Relaxed structures: Cu2ZnSnSe4

In Cu2ZnSnSe4, one Cu atom in 8 was replaced by Mn or Ag. All runs used one cell of 32 atoms, in which the atoms and the lattice relaxed.

Mn substituting for Cu in Cu2ZnSnSe4 (I-42m), 1 in 8, spin-polarized, relaxed in PBEsol (VASP):
{"group": "I-4", "cell": {"a": 8.074, "c": 22.657}, "sites": [["Cu", "2a", 0, 0, 0], ["Cu", "2c", 0, 0.5, 0.25], ["Cu", "2d", 0, 0.5, 0.75], ["Cu", "4e", 0, 0, 0.2501], ["Cu", "4f", 0, 0.5, 0.5026], ["Mn", "2b", 0, 0, 0.5], ["Se", "8g", 0.0128, 0.7426, 0.4412], ["Se", "8g", 0.0129, 0.7515, 0.9431], ["Se", "8g", 0.0131, 0.25, 0.6937], ["Se", "8g", 0.0132, 0.2499, 0.194], ["Sn", "8g", 0.2458, 0.2496, 0.8734], ["Zn", "8g", 0.2455, 0.75, 0.8736]]}

Ag substituting for Cu in Cu2ZnSnSe4 (I-42m), 1 in 8, relaxed in PBEsol (VASP):
{"group": "I-4", "cell": {"a": 8.054, "c": 22.765}, "sites": [["Ag", "2b", 0, 0, 0.5], ["Cu", "2a", 0, 0, 0], ["Cu", "2c", 0, 0.5, 0.25], ["Cu", "2d", 0, 0.5, 0.75], ["Cu", "4e", 0, 0, 0.2525], ["Cu", "4f", 0, 0.5, 0.5026], ["Se", "8g", 0.0087, 0.2471, 0.195], ["Se", "8g", 0.0097, 0.7514, 0.9425], ["Se", "8g", 0.01, 0.2517, 0.6926], ["Se", "8g", 0.0113, 0.7342, 0.4382], ["Sn", "8g", 0.248, 0.7515, 0.1262], ["Zn", "8g", 0.2463, 0.7532, 0.8731]]}

Ag substituting for Cu in Cu2ZnSnSe4 (I-42m), 1 in 8, relaxed in r2SCAN (VASP):
{"group": "I-4", "cell": {"a": 8.087, "c": 22.997}, "sites": [["Ag", "2b", 0, 0, 0.5], ["Cu", "2a", 0, 0, 0], ["Cu", "2c", 0, 0.5, 0.25], ["Cu", "2d", 0, 0.5, 0.75], ["Cu", "4e", 0, 0, 0.2526], ["Cu", "4f", 0, 0.5, 0.5026], ["Se", "8g", 0.0077, 0.2517, 0.6917], ["Se", "8g", 0.0077, 0.2469, 0.1942], ["Se", "8g", 0.0083, 0.7513, 0.9415], ["Se", "8g", 0.0096, 0.7337, 0.437], ["Sn", "8g", 0.2471, 0.7517, 0.1263], ["Zn", "8g", 0.2465, 0.7525, 0.8729]]}
